Relaxed structures: ZnHfN2

In ZnHfN2, every Zn atom was replaced by Mg, Ca or Cd. Each began in the structure of ZnHfN2, and the atoms and the lattice relaxed within its symmetry.

ZnHfN2 (I-42d), relaxed in MS-B86bl (VASP):
{"group": "I-42d", "cell": {"a": 4.716, "c": 9.792}, "sites": [["Hf", "4b", 0, 0, 0.5], ["N", "8d", 0.2437, 0.75, 0.625], ["Zn", "4a", 0, 0, 0]]}

MgHfN2 (I-42d), relaxed in r2SCAN (our DFT code):
{"group": "I-42d", "cell": {"a": 4.824, "c": 9.643}, "sites": [["Hf", "4b", 0, 0, 0.5], ["Mg", "4a", 0, 0, 0], ["N", "8d", 0.2372, 0.75, 0.625]]}

MgHfN2 (I-42d), relaxed in MS-B86bl (VASP):
{"group": "I-42d", "cell": {"a": 4.848, "c": 9.657}, "sites": [["Hf", "4b", 0, 0, 0.5], ["Mg", "4a", 0, 0, 0], ["N", "8d", 0.2351, 0.75, 0.625]]}

CaHfN2 (I-42d), relaxed in PBEsol (our DFT code):
{"group": "I-42d", "cell": {"a": 5.423, "c": 8.743}, "sites": [["Ca", "4a", 0, 0, 0], ["Hf", "4b", 0, 0, 0.5], ["N", "8d", 0.1991, 0.75, 0.625]]}

CaHfN2 (I-42d), relaxed in MS-B86bl (VASP):
{"group": "I-42d", "cell": {"a": 5.495, "c": 8.845}, "sites": [["Ca", "4a", 0, 0, 0], ["Hf", "4b", 0, 0, 0.5], ["N", "8d", 0.193, 0.75, 0.625]]}

CdHfN2 (I-42d), relaxed in PBEsol (our DFT code):
{"group": "I-42d", "cell": {"a": 4.984, "c": 9.828}, "sites": [["Cd", "4a", 0, 0, 0], ["Hf", "4b", 0, 0, 0.5], ["N", "8d", 0.213, 0.75, 0.625]]}

CdHfN2 (I-42d), relaxed in MS-B86bl (VASP):
{"group": "I-42d", "cell": {"a": 5.049, "c": 9.883}, "sites": [["Cd", "4a", 0, 0, 0], ["Hf", "4b", 0, 0, 0.5], ["N", "8d", 0.2076, 0.75, 0.625]]}

CdHfN2 (I-42d), held on the lattice of ZnHfN2, relaxed in r2SCAN (our DFT code):
{"group": "I-42d", "cell": {"a": 4.701, "c": 9.727}, "sites": [["Cd", "4a", 0, 0, 0], ["Hf", "4b", 0, 0, 0.5], ["N", "8d", 0.2212, 0.75, 0.625]]}

CdHfN2 (I-42d), held on the lattice of ZnHfN2, relaxed in PBEsol (our DFT code):
{"group": "I-42d", "cell": {"a": 4.676, "c": 9.7}, "sites": [["Cd", "4a", 0, 0, 0], ["Hf", "4b", 0, 0, 0.5], ["N", "8d", 0.2234, 0.75, 0.625]]}

CdHfN2 (I-42d), held on the lattice of ZnHfN2, relaxed in MS-B86bl (VASP):
{"group": "I-42d", "cell": {"a": 4.716, "c": 9.793}, "sites": [["Cd", "4a", 0, 0, 0], ["Hf", "4b", 0, 0, 0.5], ["N", "8d", 0.2191, 0.75, 0.625]]}
